Hf2Cr3N5 (I4/mmm)

This crystal was derived from Hf2Ti3N5 (I4/mmm; itself made from TiN by substitution) by replacing Ti by Cr.

How was it computed?
The geometry is from PBEsol (our DFT code, 420 eV cutoff) under symmetry constraints. Single-point runs followed with rSCAN (VASP) and PBE (VASP). Values from the machine-learned potential PET-OMat-S follow a separate relaxation.

Computing times, on virtual CPUs of a shared Intel Xeon (Granite Rapids) server
Method | k-points | One run
PBEsol (our DFT code) | 10×10×10 | 2 min on 4 CPUs
PBE (VASP) | 10×10×10 | not given
rSCAN (VASP) | 10×10×10 | not given
PET-OMat-S | n/a | under 1 s on 1 CPU
One run is the wall time to compute the 10-atom cell from scratch, at fixed geometry with those k-points, plus any analysis of its bands, orbitals and charges, which differs between methods.

The density of states is a broadened average over interpolated bands, and can be 20% or more from the value at the Fermi level itself. Bulk Hf2Cr3N5 was computed with parallel spins. At its relaxed geometry under PBEsol, the lower of two antiparallel starts ends about 95 meV per magnetic atom lower, so the moment, gap and stability given are not the ground state's.

Where are the atoms?
{"space_group": "I4/mmm (No. 139)", "abc_angstrom": [3.064, 3.064, 21.202], "angles": [90, 90, 90], "sites": [["N", "4e", 0, 0, 0.0927], ["N", "4e", 0, 0, 0.3028], ["N", "2b", 0, 0, 0.5], ["Cr", "2a", 0, 0, 0], ["Cr", "4e", 0, 0, 0.4067], ["Hf", "4e", 0, 0, 0.1913]]}

What does the calculation predict?
Property | Method and value
Formation energy (eV/atom) | PBEsol gives −1.000, PET-OMat-S gives −0.974
Spin moment per atom (μB) | PBEsol gives 0.75, rSCAN gives 0.85, PBE gives 0.77
Volume per atom (Å³) | PBEsol gives 9.95, PET-OMat-S gives 10.28
Bulk modulus (GPa) | PET-OMat-S gives 200
Density of states at E_F (states/eV per atom) | PBEsol gives 0.54, rSCAN gives 0.23, PBE gives 0.47

It has no band gap in PBEsol, and the states at the Fermi level are mainly Cr d.

What is known of its stability?
At 0 K, PET-OMat-S finds it unstable, with imaginary vibration at the zone centre (down to 186i cm⁻¹).